Relaxed structures: Ba2Sr2Zn

The amount of Ca in Ba2Sr2Zn was varied, by putting it in place of one Ba atom in cells of 25 and 10 atoms. In each cell the atoms and the lattice relaxed.

Ba2Sr2Zn (I4/mmm), relaxed in r2SCAN+D3(BJ):
{"group": "I4/mmm", "cell": {"a": 4.161, "c": 27.524}, "sites": [["Ba", "4e", 0, 0, 0.4314], ["Sr", "4e", 0, 0, 0.1927], ["Zn", "2a", 0, 0, 0]]}

Ba2Sr2Zn (I4/mmm), relaxed in HSE06:
{"group": "I4/mmm", "cell": {"a": 4.243, "c": 27.617}, "sites": [["Ba", "4e", 0, 0, 0.4301], ["Sr", "4e", 0, 0, 0.1932], ["Zn", "2a", 0, 0, 0]]}

Ca substituting for Ba in Ba2Sr2Zn (I4/mmm), 10% Ca, relaxed in r2SCAN:
{"group": "I4", "cell": {"a": 9.283, "c": 27.757}, "sites": [["Ba", "2a", 0, 0, 0.0295], ["Ba", "8c", 0.0971, 0.6986, 0.533], ["Ba", "8c", 0.1039, 0.6977, 0.6692], ["Ca", "2a", 0, 0, 0.1654], ["Sr", "2a", 0, 0, 0.4078], ["Sr", "2a", 0, 0, 0.7926], ["Sr", "8c", 0.0976, 0.7038, 0.2901], ["Sr", "8c", 0.1009, 0.6988, 0.9058], ["Zn", "2a", 0, 0, 0.6014], ["Zn", "8c", 0.0969, 0.7119, 0.1027]]}

Ca substituting for Ba in Ba2Sr2Zn (I4/mmm), 10% Ca, relaxed in PBEsol:
{"group": "I4", "cell": {"a": 9.084, "c": 26.693}, "sites": [["Ba", "2a", 0, 0, 0.0281], ["Ba", "8c", 0.0974, 0.6987, 0.5318], ["Ba", "8c", 0.1031, 0.6978, 0.6704], ["Ca", "2a", 0, 0, 0.1668], ["Sr", "2a", 0, 0, 0.408], ["Sr", "2a", 0, 0, 0.7923], ["Sr", "8c", 0.0977, 0.7036, 0.29], ["Sr", "8c", 0.1007, 0.6989, 0.9063], ["Zn", "2a", 0, 0, 0.6014], ["Zn", "8c", 0.0971, 0.7106, 0.1023]]}

Ca substituting for Ba in Ba2Sr2Zn (I4/mmm), 10% Ca, relaxed in r2SCAN+D3(BJ):
{"group": "I4", "cell": {"a": 9.211, "c": 27.482}, "sites": [["Ba", "2a", 0, 0, 0.0289], ["Ba", "8c", 0.097, 0.6983, 0.5329], ["Ba", "8c", 0.1032, 0.6977, 0.6695], ["Ca", "2a", 0, 0, 0.1657], ["Sr", "2a", 0, 0, 0.408], ["Sr", "2a", 0, 0, 0.7925], ["Sr", "8c", 0.0976, 0.7041, 0.2899], ["Sr", "8c", 0.1009, 0.6986, 0.9058], ["Zn", "2a", 0, 0, 0.6014], ["Zn", "8c", 0.0968, 0.7126, 0.1028]]}

Ca substituting for Ba in Ba2Sr2Zn (I4/mmm), 10% Ca, relaxed in HSE06:
{"group": "I4", "cell": {"a": 9.387, "c": 27.67}, "sites": [["Ba", "2a", 0, 0, 0.0286], ["Ba", "8c", 0.0967, 0.6991, 0.5313], ["Ba", "8c", 0.1048, 0.6978, 0.6707], ["Ca", "2a", 0, 0, 0.1676], ["Sr", "2a", 0, 0, 0.4073], ["Sr", "2a", 0, 0, 0.7927], ["Sr", "8c", 0.0977, 0.7032, 0.2907], ["Sr", "8c", 0.1006, 0.6993, 0.9056], ["Zn", "2a", 0, 0, 0.6017], ["Zn", "8c", 0.0978, 0.7085, 0.1023]]}

Ca substituting for Ba in Ba2Sr2Zn (I4/mmm), 25% Ca, relaxed in r2SCAN:
10
Lattice="-4.1082 4.1082 0 -4.1116 -4.1116 0 -2.0558 -2.0558 13.6901" pbc="T T T"
Ba -6.166 -2.057 1.807
Ba -2.056 -2.056 1.847
Sr -4.112 -4.112 5.317
Sr -4.11 -0.002 5.37
Sr -6.166 -2.057 8.589
Sr -2.056 -2.056 8.577
Ba -4.11 -0.002 11.746
Ca -4.112 -4.112 11.873
Zn -6.166 -2.057 13.502
Zn -2.056 -2.056 13.514

Ca substituting for Ba in Ba2Sr2Zn (I4/mmm), 25% Ca, relaxed in PBEsol:
10
Lattice="-4.0205 4.0205 0 -4.0234 -4.0234 0 -2.0117 -2.0117 13.2136" pbc="T T T"
Ba -6.034 -2.013 1.77
Ba -2.012 -2.012 1.821
Sr -4.023 -4.023 5.118
Sr -4.022 -0.001 5.157
Sr -6.034 -2.013 8.28
Sr -2.012 -2.012 8.269
Ba -4.022 -0.001 11.316
Ca -4.023 -4.023 11.431
Zn -6.034 -2.013 13.058
Zn -2.012 -2.012 13.061

Ca substituting for Ba in Ba2Sr2Zn (I4/mmm), 25% Ca, relaxed in r2SCAN+D3(BJ):
10
Lattice="-4.074 4.074 0 -4.0773 -4.0773 0 -2.0387 -2.0387 13.5686" pbc="T T T"
Ba -6.114 -2.04 1.791
Ba -2.039 -2.039 1.841
Sr -4.077 -4.077 5.268
Sr -4.076 -0.002 5.321
Sr -6.114 -2.04 8.519
Sr -2.039 -2.039 8.506
Ba -4.076 -0.002 11.633
Ca -4.077 -4.077 11.765
Zn -6.114 -2.04 13.378
Zn -2.039 -2.039 13.39

Ca substituting for Ba in Ba2Sr2Zn (I4/mmm), 25% Ca, relaxed in HSE06:
10
Lattice="-4.1591 4.1591 0 -4.1625 -4.1625 0 -2.0813 -2.0813 13.6424" pbc="T T T"
Ba -6.242 -2.083 1.859
Ba -2.081 -2.081 1.867
Sr -4.163 -4.163 5.3
Sr -4.161 -0.002 5.351
Sr -6.242 -2.083 8.54
Sr -2.081 -2.081 8.528
Ba -4.161 -0.002 11.68
Ca -4.163 -4.163 11.773
Zn -6.242 -2.083 13.47
Zn -2.081 -2.081 13.487
